Computed properties of YSiGe (P-6m2)

This crystal was built from YSi2 (P6/mmm) by making a 3 + 3 superlattice of Si and Ge (0001) planes, then rearranging the Ge and Si atoms into a pattern of space group P-6m2.

How was it computed?
Structure relaxed by r2SCAN in our DFT code. Also run on that structure: the hybrid HSE06 (our DFT code). Relaxed separately: PBEsol (our DFT code).

Computing times, on virtual CPUs of a shared AMD EPYC server
Method | k-points | One run
r2SCAN (our DFT code) | 8×8×1 | 91 s on 1 CPU
r2SCAN (GPAW) | 8×8×1 | not given
PBEsol (our DFT code) | 8×8×1 | 57 s on 1 CPU
MS-PBEl (VASP) | 8×8×1 | not given
r2SCAN+SOC (our DFT code) | 8×8×1 | 1.7 min on 2 CPUs
HSE06 (our DFT code) | 8×8×1 | 4.5 min on 6 CPUs
One run is the wall time to compute the 18-atom cell from scratch, at fixed geometry with those k-points, plus any analysis of its bands, orbitals and charges, which differs between methods.

A machine-learned potential finds that this structure, once disturbed, distorts and gains at least 17 meV per atom. HSE06 tends to make a metal's bands too wide and its moments too large, so a GGA is often nearer to measurement. The density of states is a broadened average over interpolated bands, and can be 20% or more from the value at the Fermi level itself. The k-mesh alone can make changes of about 3% in the density of states, so its trend here is hardly resolved.

Where are the atoms?
The crystal is hexagonal (P-6m2). Its primitive cell in POSCAR format:
YSiGe
1.0
4.2355 0 0
-2.1177 3.668 0
0 0 23.623
Ge Si Y
6 6 6
Direct
0.3333 0.6667 0.0805
0.3333 0.6667 0.2471
0.3333 0.6667 0.4138
0.3333 0.6667 0.5805
0.3333 0.6667 0.7471
0.6667 0.3333 0.9138
0.3333 0.6667 0.9138
0.6667 0.3333 0.0804
0.6667 0.3333 0.2472
0.6667 0.3333 0.4138
0.6667 0.3333 0.5804
0.6667 0.3333 0.7471
0 0 0.9971
0 0 0.1638
0 0 0.3305
0 0 0.4971
0 0 0.6638
0 0 0.8304

What does the calculation predict?
Method | Formation energy (eV/atom) | Volume per atom (Å³) | Bulk modulus (GPa) | Density of states within 0.4 eV of E_F (states/eV per atom)
r2SCAN | −0.500 | 20.39 | n/a | 0.51
HSE06 | n/a | n/a | n/a | 0.46
PBEsol | −0.553 | 19.82 | 80 | 0.54

It has no band gap in r2SCAN. It has none in HSE06 either.

What is known of its stability?
At 0 K, the machine-learned potential PET-OMat-S finds it unstable against strain. In r2SCAN another ordering, of space group P6/mmm, lies 6 meV/atom lower.